Crystal record: CaMgPd2Ga2 (P-3m1)

The starting structure is a calculated one from the Alexandria database (agm004745000).

Our DFT code relaxed the cell in r2SCAN, with our DFT code's soft PAW datasets, plane waves to 500 eV, Gaussian smearing of 0.1 eV. A copy was also relaxed with PBEsol (our DFT code).

Computing times, on virtual CPUs of a shared AMD EPYC server
Method | k-points | One run
r2SCAN (our DFT code) | 10×10×6 | 49 s on 1 CPU
PBEsol (our DFT code) | 10×10×6 | 29 s on 1 CPU
revTPSS (VASP) | 10×10×6 | not given
r2SCAN-L (VASP) | 10×10×6 | not given
HSE06 (our DFT code) | 8×8×5 | 52 s on 4 CPUs
sX-LDA (VASP) | 8×8×6 | not given
One run is the wall time to compute the 6-atom cell from scratch, at fixed geometry with those k-points, plus any analysis of its bands, orbitals and charges, which differs between methods. sX-LDA (VASP) takes its exact exchange from every second k-point along each axis.

The plasma energy is the unscreened one, from the bands' slopes on the Fermi surface, which was sampled on a fine grid of its own, and not on the k-mesh. It is not the plasmon's energy, which is shifted by transitions between bands. Among metals that have been measured, Drude fits to optical data mostly come within 10% of such values for simple and noble metals. They are up to about 40% lower for transition metals and their compounds, and lower still for strongly correlated ones. The mean over directions is a root mean square, and can be far from the value in any one direction: here the values in the basal plane and along c differ by a factor of up to 1.7. The product ρλ of resistivity and mean free path follows from the Fermi surface alone, which was sampled on a fine grid of its own, and not on the k-mesh. It assumes one mean free path λ for all electrons, and gives neither ρ nor λ by itself. The smaller it is, the less resistivity a thin film's or wire's surfaces add. As a guide to real films it is rough: among metals that have been measured, fits to resistivity against thickness match it for some, and are larger for most, at times tenfold. The mean over directions is a harmonic one, and can be far from the value in any one direction: here the values in the basal plane and along c differ by a factor of up to 2.2. The k-mesh alone can make changes of about 3% in the density of states, so its trend here is hardly resolved.

The crystal is trigonal (P-3m1). Its primitive cell in fractional coordinates:
a, b, c = 4.363, 4.363, 6.94 Å; α, β, γ = 90°, 90°, 120°
Mg 0 0 0.5
Ca 0 0 0
Ga 0.3333 0.6667 0.7085
Ga 0.6667 0.3333 0.2915
Pd 0.3333 0.6667 0.3177
Pd 0.6667 0.3333 0.6823

Method | Formation energy (eV/atom) | Volume per atom (Å³) | Drude plasma energy (mean over directions), in eV | Resistivity times mean free path, ρλ (mean over directions), in 10⁻¹⁶ Ω m²
r2SCAN | −0.700 | 19.07 | 6.01 | 12.1
PBEsol | −0.675 | 18.61 | 5.97 | 11.7

It has no band gap in r2SCAN. It has none in HSE06 or sX-LDA either.

At 0 K, PBEsol finds no imaginary vibration in a supercell of 192 atoms.